Monoclinic Zn2SnPbAs2Sb2 from first principles

This crystal was built from ZnSnAsSb (I212121) by replacing 50% of the Sn by Pb in an ordered pattern.

We optimised the atoms and lattice with plane-wave r2SCAN in VASP, keeping the symmetry. For comparison we relaxed it with PBEsol (VASP), the machine-learned potential SevenNet-0 and vdW-DF2 (VASP).

Computing times, on virtual CPUs of a shared Intel Xeon server
Method | k-points | One run
r2SCAN (VASP) | 9×9×9 | 9.7 min on 16 CPUs
PBEsol (VASP) | 9×9×9 | 2.7 min on 8 CPUs
vdW-DF2 (VASP) | 9×9×9 | 3.3 min on 16 CPUs
r2SCAN+D3(BJ) (VASP) | 9×9×9 | 17 min on 8 CPUs
SevenNet-0 | n/a | under 1 s on 1 CPU
One run is the wall time to compute the 8-atom cell from scratch, at fixed geometry with those k-points, plus any analysis of its bands, orbitals and charges, which differs between methods.

vdW-DF2 is the second nonlocal van der Waals functional, made for molecules. The density of states is a broadened average over interpolated bands, and can be 20% or more from the value at the Fermi level itself.

Method | Formation energy (eV/atom) | Volume per atom (Å³) | Bulk modulus (GPa) | Density of states within 0.4 eV of E_F (states/eV per atom)
r2SCAN | −0.109 | 29.05 | n/a | 0.10
PBEsol | 0.005 | 28.64 | n/a | 0.15
SevenNet-0 | −0.085 | 30.31 | 39 | n/a
vdW-DF2 | −0.085 | 33.29 | n/a | 0.25

It has no band gap in r2SCAN, and the states at the Fermi level are mainly Sb p and As p.

At 0 K, SevenNet-0 finds no imaginary vibration in a supercell of 64 atoms.

The crystal is monoclinic (C2). Its primitive cell in JSON:
{"lattice_angstrom": [[-3.072, 3.0688, 6.1954], [3.072, -3.0688, 6.1954], [3.0561, 3.0527, -6.1954]], "species": ["Zn", "Zn", "As", "As", "Pb", "Sn", "Sb", "Sb"], "fractional": [[0.8895, 0.1395, 0.75], [0.613, 0.363, 0.25], [0.7584, 0.4785, 0.7321], [0.2464, 0.0264, 0.7679], [0.3791, 0.6291, 0.75], [0.1193, 0.8693, 0.25], [0.9571, 0.2389, 0.2017], [0.5372, 0.7554, 0.2983]]}